Computed properties of Pb2MgSeTe2 (P-3m1)

Pb2MgSeTe2 was built from Pb2CdSeTe2 (P-3m1; itself made from PbTe by substitution) by replacing Cd by Mg.

The DFT code relaxed the cell in PBE, with the DFT code's soft PAW datasets, plane waves to 420 eV, Gaussian smearing of 0.1 eV. That geometry also served for the hybrid HSEsol. A copy was also relaxed with the machine-learned potential PET-OMat-S.

Computing times, on virtual CPUs of a shared Intel Xeon (Granite Rapids) server
Method | k-points | One run
PBE | 9×9×3 | 58 s on 1 CPU
HSEsol | 5×5×2 | 2.8 min on 1 CPU
PET-OMat-S | n/a | under 1 s on 1 CPU
One run is the wall time to compute the 6-atom cell from scratch, at fixed geometry with those k-points, plus any analysis of its bands, orbitals and charges, which differs between methods.

The HSEsol k-mesh misses a band edge, which was reached by a step of 0.47 eV along the PBE bands. Spin-orbit coupling is left out of the properties listed below, though the crystal holds Pb and Te.

The crystal is trigonal (P-3m1). Its primitive cell in JSON:
{"lattice_angstrom": [[4.4196, 0.0, 0.0], [-2.2098, 3.8275, 0.0], [0.0, 0.0, 10.8759]], "species": ["Se", "Mg", "Te", "Te", "Pb", "Pb"], "fractional": [[0.0, 0.0, 0.0], [0.0, 0.0, 0.5], [0.6667, 0.3333, 0.6486], [0.3333, 0.6667, 0.3514], [0.3333, 0.6667, 0.8379], [0.6667, 0.3333, 0.1621]]}

At 0 K, PBE finds no imaginary vibration at the zone centre.

Property | PBE | HSEsol | PET-OMat-S
Band gap (eV) | 0.48 | 0.85 | n/a
Formation energy (eV/atom) | −0.592 | n/a | −0.595
Volume per atom (Å³) | 30.66 | n/a | 30.63
Bulk modulus (GPa) | 44 | n/a | 42
Harmonic-mean electron mass (m_e) | 0.235 | n/a | n/a

In PBE the gap is indirect; the valence edge is mainly Te p, Se p and Pb s; the conduction edge is mainly Pb p and Mg s.